Relaxed structures: Mg3Cd3SeTe5

Biaxial strain was applied to Mg3Cd3SeTe5 in the (10-10) plane. Positive strain is tensile. Indices refer to the conventional cell of the ordered crystal (P3m1). The atoms and the rest of the lattice relaxed, so that the only stress is the imposed one.

Mg3Cd3SeTe5 (P3m1), +1.2% biaxial strain in the (10-10) plane, relaxed in r2SCAN (VASP):
{"group": "Cm", "cell": {"a": 7.795, "b": 4.61, "c": 22.531, "beta": 90.03}, "sites": [["Cd", "2a", 0.1654, 0.5, 0.9956], ["Cd", "2a", 0.3339, 0, 0.1684], ["Cd", "2a", 0.3346, 0, 0.8227], ["Mg", "2a", 0.1661, 0.5, 0.3373], ["Mg", "2a", 0.1667, 0.5, 0.6733], ["Mg", "2a", 0.3339, 0, 0.5053], ["Se", "2a", 0.1704, 0.5, 0.788], ["Te", "2a", 0.1705, 0.5, 0.4624], ["Te", "2a", 0.1707, 0.5, 0.1222], ["Te", "2a", 0.3285, 0, 0.9496], ["Te", "2a", 0.3294, 0, 0.2951], ["Te", "2a", 0.3299, 0, 0.6302]]}

Mg3Cd3SeTe5 (P3m1), +1.2% biaxial strain in the (10-10) plane, relaxed in PBEsol (VASP):
{"group": "Cm", "cell": {"a": 7.742, "b": 4.581, "c": 22.387, "beta": 90.03}, "sites": [["Cd", "2a", 0.1657, 0.5, 0.9956], ["Cd", "2a", 0.334, 0, 0.1672], ["Cd", "2a", 0.3348, 0, 0.8238], ["Mg", "2a", 0.1659, 0.5, 0.3363], ["Mg", "2a", 0.1663, 0.5, 0.6744], ["Mg", "2a", 0.3341, 0, 0.5053], ["Se", "2a", 0.1707, 0.5, 0.7898], ["Te", "2a", 0.1708, 0.5, 0.1217], ["Te", "2a", 0.1708, 0.5, 0.4617], ["Te", "2a", 0.3287, 0, 0.9503], ["Te", "2a", 0.329, 0, 0.2933], ["Te", "2a", 0.3293, 0, 0.6306]]}

Mg3Cd3SeTe5 (P3m1), +2.4% biaxial strain in the (10-10) plane, relaxed in r2SCAN (VASP):
{"group": "Cm", "cell": {"a": 7.704, "b": 4.665, "c": 22.798, "beta": 90.05}, "sites": [["Cd", "2a", 0.1645, 0.5, 0.996], ["Cd", "2a", 0.3341, 0, 0.1686], ["Cd", "2a", 0.3357, 0, 0.8234], ["Mg", "2a", 0.1659, 0.5, 0.3375], ["Mg", "2a", 0.1668, 0.5, 0.6736], ["Mg", "2a", 0.3341, 0, 0.5056], ["Se", "2a", 0.174, 0.5, 0.7877], ["Te", "2a", 0.174, 0.5, 0.4619], ["Te", "2a", 0.1743, 0.5, 0.1218], ["Te", "2a", 0.3241, 0, 0.9495], ["Te", "2a", 0.3258, 0, 0.2945], ["Te", "2a", 0.3267, 0, 0.6299]]}

Mg3Cd3SeTe5 (P3m1), +2.4% biaxial strain in the (10-10) plane, relaxed in PBEsol (VASP):
{"group": "Cm", "cell": {"a": 7.646, "b": 4.635, "c": 22.653, "beta": 90.05}, "sites": [["Cd", "2a", 0.1646, 0.5, 0.996], ["Cd", "2a", 0.3344, 0, 0.1674], ["Cd", "2a", 0.3361, 0, 0.8246], ["Mg", "2a", 0.1654, 0.5, 0.3365], ["Mg", "2a", 0.1663, 0.5, 0.6748], ["Mg", "2a", 0.3346, 0, 0.5056], ["Se", "2a", 0.1746, 0.5, 0.7896], ["Te", "2a", 0.1747, 0.5, 0.1213], ["Te", "2a", 0.1749, 0.5, 0.4612], ["Te", "2a", 0.3239, 0, 0.9502], ["Te", "2a", 0.3249, 0, 0.2926], ["Te", "2a", 0.3257, 0, 0.6302]]}

Mg3Cd3SeTe5 (P3m1), +3.6% biaxial strain in the (10-10) plane, relaxed in r2SCAN (VASP):
{"group": "Cm", "cell": {"a": 7.617, "b": 4.72, "c": 23.066, "beta": 90.07}, "sites": [["Cd", "2a", 0.1631, 0.5, 0.176], ["Cd", "2a", 0.1662, 0.5, 0.8312], ["Cd", "2a", 0.3361, 0, 0.0036], ["Mg", "2a", 0.1657, 0.5, 0.4942], ["Mg", "2a", 0.3328, 0, 0.3261], ["Mg", "2a", 0.3342, 0, 0.6623], ["Se", "2a", 0.3226, 0, 0.2126], ["Te", "2a", 0.1762, 0.5, 0.3704], ["Te", "2a", 0.1776, 0.5, 0.706], ["Te", "2a", 0.18, 0.5, 0.0507], ["Te", "2a", 0.3226, 0, 0.8785], ["Te", "2a", 0.3227, 0, 0.5384]]}

Mg3Cd3SeTe5 (P3m1), +3.6% biaxial strain in the (10-10) plane, relaxed in PBEsol (VASP):
{"group": "Cm", "cell": {"a": 7.553, "b": 4.689, "c": 22.918, "beta": 90.07}, "sites": [["Cd", "2a", 0.1625, 0.5, 0.1748], ["Cd", "2a", 0.1653, 0.5, 0.8324], ["Cd", "2a", 0.3364, 0, 0.0035], ["Mg", "2a", 0.1655, 0.5, 0.4941], ["Mg", "2a", 0.3336, 0, 0.3249], ["Mg", "2a", 0.3347, 0, 0.6634], ["Se", "2a", 0.3216, 0, 0.2107], ["Te", "2a", 0.1778, 0.5, 0.3701], ["Te", "2a", 0.1788, 0.5, 0.708], ["Te", "2a", 0.1806, 0.5, 0.0499], ["Te", "2a", 0.3214, 0, 0.879], ["Te", "2a", 0.3217, 0, 0.5392]]}

Mg3Cd3SeTe5 (P3m1), +3.6% biaxial strain in the (10-10) plane, other dimensions held, relaxed in r2SCAN (VASP):
{"group": "Cm", "cell": {"a": 7.891, "b": 4.72, "c": 23.066, "beta": 90.0}, "sites": [["Cd", "2a", 0.1655, 0.5, 0.0044], ["Cd", "2a", 0.3337, 0, 0.832], ["Cd", "2a", 0.3354, 0, 0.1765], ["Mg", "2a", 0.1661, 0.5, 0.6629], ["Mg", "2a", 0.1667, 0.5, 0.3264], ["Mg", "2a", 0.3335, 0, 0.4946], ["Se", "2a", 0.1714, 0.5, 0.2121], ["Te", "2a", 0.1712, 0.5, 0.5379], ["Te", "2a", 0.1716, 0.5, 0.8779], ["Te", "2a", 0.3275, 0, 0.05], ["Te", "2a", 0.3284, 0, 0.7055], ["Te", "2a", 0.3289, 0, 0.3697]]}

Mg3Cd3SeTe5 (P3m1), +3.6% biaxial strain in the (10-10) plane, other dimensions held, relaxed in PBEsol (VASP):
{"group": "Cm", "cell": {"a": 7.84, "b": 4.689, "c": 22.918, "beta": 90.0}, "sites": [["Cd", "2a", 0.1644, 0.5, 0.8248], ["Cd", "2a", 0.1662, 0.5, 0.1668], ["Cd", "2a", 0.3345, 0, 0.9957], ["Mg", "2a", 0.1664, 0.5, 0.5053], ["Mg", "2a", 0.3336, 0, 0.6747], ["Mg", "2a", 0.3339, 0, 0.3359], ["Se", "2a", 0.3285, 0, 0.7898], ["Te", "2a", 0.1715, 0.5, 0.6307], ["Te", "2a", 0.1718, 0.5, 0.2925], ["Te", "2a", 0.1725, 0.5, 0.9508], ["Te", "2a", 0.3282, 0, 0.1216], ["Te", "2a", 0.3286, 0, 0.4614]]}
